Relaxed structures: Zn5S2Te3

One point defect at a time was put into Zn5S2Te3: Zn vacancy (site 2 of 5); Zn-on-Te antisite (site 3 of 3); H interstitial. The perfect cell has 30 atoms. Its lattice was held, and the atoms relaxed.

Zn5S2Te3 (Cm), relaxed in PBEsol:
{"group": "Cm", "cell": {"a": 7.098, "b": 4.098, "c": 16.892, "beta": 98.05}, "sites": [["S", "2a", 0.1488, 0.5, 0.9454], ["S", "2a", 0.3508, 0.5, 0.553], ["Te", "2a", 0.0475, 0, 0.1439], ["Te", "2a", 0.2503, 0, 0.7513], ["Te", "2a", 0.4533, 0, 0.3588], ["Zn", "2a", 0.005, 0.5, 0.5157], ["Zn", "2a", 0.1001, 0, 0.2992], ["Zn", "2a", 0.1941, 0.5, 0.0836], ["Zn", "2a", 0.303, 0, 0.908], ["Zn", "2a", 0.397, 0.5, 0.6911]]}

A neutral Zn vacancy (site 2 of 5) in Zn5S2Te3 (Cm), 30-atom cell, spin-polarized, relaxed in PBEsol:
29
Lattice="-3.549 -6.147 0 7.098 0 0 -2.366 0 16.7257" pbc="T T T"
Zn 1.133 -6.06 1.433
Zn -2.268 -4.098 1.433
Zn 1.133 -2.136 1.433
Te 3.549 -2.048 2.45
Te 0 -0.001 2.45
Te -0.002 -4.098 2.656
Zn 3.55 -2.049 5.108
Zn 0.001 0 5.108
Te -1.053 -5.926 5.922
Te 2.111 -4.098 5.922
Te -1.053 -2.27 5.922
Zn 2.376 -4.098 8.529
Zn -1.191 -2.039 8.528
Zn 2.358 -0.01 8.528
S -2.378 -4.098 9.214
S 1.186 -2.04 9.213
S 4.735 -0.009 9.213
Zn -2.373 -4.098 11.508
Zn 1.186 -2.043 11.506
Zn 4.735 -0.006 11.506
Te 0.001 -4.098 12.557
Te 3.548 -2.048 12.571
Te -0.001 -0.001 12.571
Zn -3.546 -6.145 15.216
Zn -0.001 -4.098 15.206
Zn 3.552 -2.051 15.216
S -1.181 -6.145 15.834
S 2.368 -4.098 15.834
S -1.181 -2.051 15.834

A neutral Zn-on-Te antisite (site 3 of 3) in Zn5S2Te3 (Cm), 30-atom cell, relaxed in PBEsol:
30
Lattice="-3.549 -6.147 0 7.098 0 0 -2.366 0 16.7257" pbc="T T T"
Zn -2.47 -4.098 1.298
Zn 1.07 -2.042 1.431
Zn 4.619 -0.007 1.431
Te -3.639 -6.123 2.405
Te -0.121 -4.098 2.407
Te 3.459 -2.073 2.405
Zn 0.004 -4.098 5.007
Zn 3.585 -2.036 4.998
Zn 0.036 -0.013 4.998
Te -1.154 -6.146 6.03
Te 2.408 -4.098 5.959
Te -1.154 -2.05 6.03
Zn 2.511 -4.098 8.554
Zn -1.064 -6.119 8.664
Zn -1.064 -2.077 8.664
S 1.324 -6.132 9.195
S 1.324 -2.064 9.195
S -2.219 -4.098 9.398
Zn 1.567 -5.448 11.39
Zn 1.567 -2.748 11.39
Zn -2.426 -4.098 11.765
Te 3.725 -1.783 12.537
Te 0.176 -0.266 12.537
Zn 0.031 -4.098 12.838
Zn -3.73 -6.137 15.159
Zn -0.463 -4.098 15.167
Zn 3.368 -2.06 15.159
S 2.187 -4.098 15.706
S -1.405 -1.999 15.856
S 2.144 -0.05 15.856

A neutral H interstitial in Zn5S2Te3 (Cm), 30-atom cell, relaxed in PBEsol:
31
Lattice="-3.549 -6.147 0 7.098 0 0 -2.366 0 16.7257" pbc="T T T"
H -1.278 -2.218 0.409
Zn -2.136 -3.693 1.045
Zn 1.237 -6.1 1.301
Zn 1.193 -1.973 1.301
Te -3.44 -5.953 2.24
Te 0.065 -4.053 2.396
Te 3.554 -1.969 2.402
Zn -3.54 -6.135 4.815
Zn 0.003 -4.099 4.977
Zn 3.548 -2.045 4.986
Te 2.385 -4.122 5.95
Te -1.158 -2.014 5.932
Te -1.211 -6.139 5.955
Zn 2.361 -4.12 8.581
Zn -1.181 -2.051 8.571
Zn 2.35 -0.008 8.588
S -2.381 -4.091 9.192
S 1.193 -2.069 9.193
S 4.713 -0.025 9.194
Zn -2.418 -4.072 11.509
Zn 1.226 -2.084 11.511
Zn 4.685 -0.076 11.512
Te -0.029 -4.128 12.465
Te -0.013 -0.037 12.459
Te 3.533 -2.073 12.68
Zn -0.059 -4.18 15.106
Zn -0.036 -0.095 15.102
Zn 3.534 -2.082 15.466
S 2.231 -4.339 15.593
S -1.302 -6.087 15.731
S -1.066 -2.124 15.73
